Relaxed structures: Ca2SnS4

In Ca2SnS4, a fraction x of the S atoms was replaced by Se. Every composition used one cell of 14 atoms with 8 of these sites, and the atoms and the lattice relaxed.

Ca2SnS4 (Pbam), relaxed in vdW-DF-cx (VASP):
{"group": "Pbam", "cell": {"a": 7.059, "b": 11.271, "c": 3.933}, "sites": [["Ca", "4g", 0.0951, 0.3156, 0], ["S", "4g", 0.2367, 0.0525, 0], ["S", "4h", 0.1261, 0.7932, 0.5], ["Sn", "2b", 0, 0, 0.5]]}

Ca2SnS4 (Pbam), relaxed in GAM (VASP):
{"group": "Pbam", "cell": {"a": 7.102, "b": 11.668, "c": 3.99}, "sites": [["Ca", "4g", 0.0916, 0.3161, 0], ["S", "4g", 0.2377, 0.0482, 0], ["S", "4h", 0.1241, 0.7994, 0.5], ["Sn", "2b", 0, 0, 0.5]]}

Ca2SnS4 (Pbam), relaxed in r2SCAN+D3(BJ)-ATM (our DFT code):
{"group": "Pbam", "cell": {"a": 7.046, "b": 11.386, "c": 3.93}, "sites": [["Ca", "4g", 0.0927, 0.316, 0], ["S", "4g", 0.2361, 0.0512, 0], ["S", "4h", 0.1257, 0.7965, 0.5], ["Sn", "2b", 0, 0, 0.5]]}

Ca2SnS4 (Pbam), relaxed in HISS (our DFT code):
{"group": "Pbam", "cell": {"a": 7.047, "b": 11.437, "c": 3.923}, "sites": [["Ca", "4g", 0.0913, 0.316, 0], ["S", "4g", 0.2327, 0.0504, 0], ["S", "4h", 0.1251, 0.7994, 0.5], ["Sn", "2b", 0, 0, 0.5]]}

Ca2SnS4 (Pbam), relaxed in LDA (CP2K):
{"group": "Pbam", "cell": {"a": 6.995, "b": 11.114, "c": 3.904}, "sites": [["Ca", "4g", 0.0936, 0.3159, 0], ["S", "4g", 0.235, 0.0539, 0], ["S", "4h", 0.1274, 0.7936, 0.5], ["Sn", "2b", 0, 0, 0.5]]}

Ca4Sn2SeS7 (Pm), relaxed in PBEsol (our DFT code):
{"group": "Pm", "cell": {"a": 7.092, "b": 3.943, "c": 11.317, "beta": 90.06}, "sites": [["Ca", "1a", 0.0954, 0, 0.6834], ["Ca", "1a", 0.3974, 0, 0.1917], ["Ca", "1a", 0.5979, 0, 0.8079], ["Ca", "1a", 0.9042, 0, 0.3176], ["S", "1a", 0.2398, 0, 0.9481], ["S", "1a", 0.2641, 0, 0.4482], ["S", "1a", 0.7338, 0, 0.5529], ["S", "1b", 0.124, 0.5, 0.2071], ["S", "1b", 0.3737, 0.5, 0.7053], ["S", "1b", 0.6251, 0.5, 0.2959], ["S", "1b", 0.8789, 0.5, 0.7912], ["Se", "1a", 0.758, 0, 0.0529], ["Sn", "1b", 0.0083, 0.5, 0.9974], ["Sn", "1b", 0.4994, 0.5, 0.5004]]}

Ca2SnSe2S2 (Pbam), relaxed in PBEsol (our DFT code):
{"group": "Pbam", "cell": {"a": 7.236, "b": 11.569, "c": 3.983}, "sites": [["Ca", "4g", 0.1088, 0.3045, 0], ["S", "4h", 0.1161, 0.7938, 0.5], ["Se", "4g", 0.246, 0.0504, 0], ["Sn", "2b", 0, 0, 0.5]]}

Ca2SnSe2S2 (Pbam), relaxed in r2SCAN (our DFT code):
{"group": "Pbam", "cell": {"a": 7.298, "b": 11.737, "c": 4.011}, "sites": [["Ca", "4g", 0.1092, 0.3041, 0], ["S", "4h", 0.1143, 0.7963, 0.5], ["Se", "4g", 0.2444, 0.0491, 0], ["Sn", "2b", 0, 0, 0.5]]}

Ca2SnSe2S2 (Pbam), relaxed in vdW-DF-cx (VASP):
{"group": "Pbam", "cell": {"a": 7.261, "b": 11.605, "c": 3.987}, "sites": [["Ca", "4g", 0.1099, 0.3044, 0], ["S", "4h", 0.1153, 0.7933, 0.5], ["Se", "4g", 0.2473, 0.0501, 0], ["Sn", "2b", 0, 0, 0.5]]}

Ca2SnSe2S2 (Pbam), relaxed in r2SCAN+D3(BJ)-ATM (our DFT code):
{"group": "Pbam", "cell": {"a": 7.253, "b": 11.672, "c": 3.993}, "sites": [["Ca", "4g", 0.1078, 0.305, 0], ["S", "4h", 0.1154, 0.7961, 0.5], ["Se", "4g", 0.2454, 0.0497, 0], ["Sn", "2b", 0, 0, 0.5]]}

Ca2SnSe2S2 (Pbam), relaxed in HISS (our DFT code):
{"group": "Pbam", "cell": {"a": 7.277, "b": 11.715, "c": 3.989}, "sites": [["Ca", "4g", 0.1085, 0.3044, 0], ["S", "4h", 0.1136, 0.7985, 0.5], ["Se", "4g", 0.2413, 0.0488, 0], ["Sn", "2b", 0, 0, 0.5]]}

Ca2SnSe2S2 (Pbam), relaxed in LDA (CP2K):
{"group": "Pbam", "cell": {"a": 7.186, "b": 11.449, "c": 3.956}, "sites": [["Ca", "4g", 0.1078, 0.3057, 0], ["S", "4h", 0.1168, 0.7937, 0.5], ["Se", "4g", 0.2456, 0.0511, 0], ["Sn", "2b", 0, 0, 0.5]]}

Ca4Sn2Se7S (Pm), relaxed in PBEsol (our DFT code):
{"group": "Pm", "cell": {"a": 7.374, "b": 4.088, "c": 11.639, "beta": 90.09}, "sites": [["Ca", "1a", 0.094, 0, 0.6921], ["Ca", "1a", 0.3994, 0, 0.1847], ["Ca", "1a", 0.6133, 0, 0.8095], ["Ca", "1a", 0.9015, 0, 0.3151], ["S", "1b", 0.8787, 0.5, 0.7926], ["Se", "1a", 0.2359, 0, 0.9443], ["Se", "1a", 0.2592, 0, 0.4491], ["Se", "1a", 0.7398, 0, 0.5536], ["Se", "1a", 0.7594, 0, 0.0505], ["Se", "1b", 0.1232, 0.5, 0.2082], ["Se", "1b", 0.3763, 0.5, 0.7129], ["Se", "1b", 0.6241, 0.5, 0.2902], ["Sn", "1b", 0.4981, 0.5, 0.5014], ["Sn", "1b", 0.9972, 0.5, 0.9957]]}

Ca4Sn2Se7S (Pm), relaxed in r2SCAN (our DFT code):
{"group": "Pm", "cell": {"a": 7.419, "b": 4.108, "c": 11.876, "beta": 90.17}, "sites": [["Ca", "1a", 0.0945, 0, 0.6934], ["Ca", "1a", 0.4004, 0, 0.1845], ["Ca", "1a", 0.6128, 0, 0.8087], ["Ca", "1a", 0.903, 0, 0.3156], ["S", "1b", 0.8806, 0.5, 0.7958], ["Se", "1a", 0.2347, 0, 0.9463], ["Se", "1a", 0.2593, 0, 0.4516], ["Se", "1a", 0.7398, 0, 0.5523], ["Se", "1a", 0.7581, 0, 0.0471], ["Se", "1b", 0.121, 0.5, 0.2044], ["Se", "1b", 0.3786, 0.5, 0.7092], ["Se", "1b", 0.6224, 0.5, 0.2941], ["Sn", "1b", 0.4982, 0.5, 0.5015], ["Sn", "1b", 0.9965, 0.5, 0.9956]]}

Ca2SnSe4 (Pbam), relaxed in vdW-DF-cx (VASP):
{"group": "Pbam", "cell": {"a": 7.438, "b": 11.699, "c": 4.134}, "sites": [["Ca", "4g", 0.0997, 0.3145, 0], ["Se", "4g", 0.2385, 0.0532, 0], ["Se", "4h", 0.1251, 0.7889, 0.5], ["Sn", "2b", 0, 0, 0.5]]}

Ca2SnSe4 (Pbam), relaxed in r2SCAN+D3(BJ)-ATM (our DFT code):
{"group": "Pbam", "cell": {"a": 7.407, "b": 11.846, "c": 4.125}, "sites": [["Ca", "4g", 0.0969, 0.315, 0], ["Se", "4g", 0.2386, 0.0514, 0], ["Se", "4h", 0.1245, 0.793, 0.5], ["Sn", "2b", 0, 0, 0.5]]}
